Relaxed structures: CuGaSSe

Biaxial strain was applied to CuGaSSe in the (11-20) plane. Positive strain is tensile. Indices refer to the conventional cell of the ordered crystal (P3m1). The atoms and the rest of the lattice relaxed, so that the only stress is the imposed one.

CuGaSSe (P3m1), relaxed in PBE (GPAW):
{"group": "P3m1", "cell": {"a": 3.937, "c": 6.412}, "sites": [["Cu", "1a", 0, 0, 0.4973], ["Ga", "1c", "2/3", "1/3", 0.0113], ["S", "1a", 0, 0, 0.8598], ["Se", "1c", "2/3", "1/3", 0.3833]]}

CuGaSSe (P3m1), -1% biaxial strain in the (11-20) plane, relaxed in PBE (GPAW):
{"group": "Cm", "cell": {"a": 6.752, "b": 3.981, "c": 6.348, "beta": 90.0}, "sites": [["Cu", "2a", 0.0001, 0, 0.4959], ["Ga", "2a", 0.1677, 0.5, 0.0105], ["S", "2a", 0.0025, 0, 0.8603], ["Se", "2a", 0.163, 0.5, 0.385]]}

CuGaSSe (P3m1), -0.5% biaxial strain in the (11-20) plane, relaxed in PBE (GPAW):
{"group": "Cm", "cell": {"a": 6.786, "b": 3.959, "c": 6.38, "beta": 90.0}, "sites": [["Cu", "2a", 0.0001, 0, 0.4966], ["Ga", "2a", 0.1672, 0.5, 0.0109], ["S", "2a", 0.0012, 0, 0.86], ["Se", "2a", 0.1649, 0.5, 0.3841]]}

CuGaSSe (P3m1), +0.5% biaxial strain in the (11-20) plane, relaxed in PBE (GPAW):
{"group": "Cm", "cell": {"a": 6.854, "b": 3.917, "c": 6.444, "beta": 90.0}, "sites": [["Cu", "2a", 0.0002, 0, 0.5021], ["Ga", "2a", 0.3337, 0, 0.9883], ["S", "2a", 0.001, 0, 0.1404], ["Se", "2a", 0.3318, 0, 0.6174]]}

CuGaSSe (P3m1), +1% biaxial strain in the (11-20) plane, relaxed in PBE (GPAW):
{"group": "Cm", "cell": {"a": 6.888, "b": 3.897, "c": 6.476, "beta": 90.0}, "sites": [["Cu", "2a", 0.0005, 0, 0.5015], ["Ga", "2a", 0.3341, 0, 0.988], ["S", "2a", 0.0018, 0, 0.1406], ["Se", "2a", 0.3304, 0, 0.6182]]}

CuGaSSe (P3m1), +1% biaxial strain in the (11-20) plane, other dimensions held, relaxed in PBE (GPAW):
{"group": "Cm", "cell": {"a": 6.888, "b": 3.937, "c": 6.476, "beta": 90.0}, "sites": [["Cu", "2a", 0.0002, 0, 0.5027], ["Ga", "2a", 0.3337, 0, 0.9881], ["S", "2a", 0.0009, 0, 0.14], ["Se", "2a", 0.3319, 0, 0.6175]]}
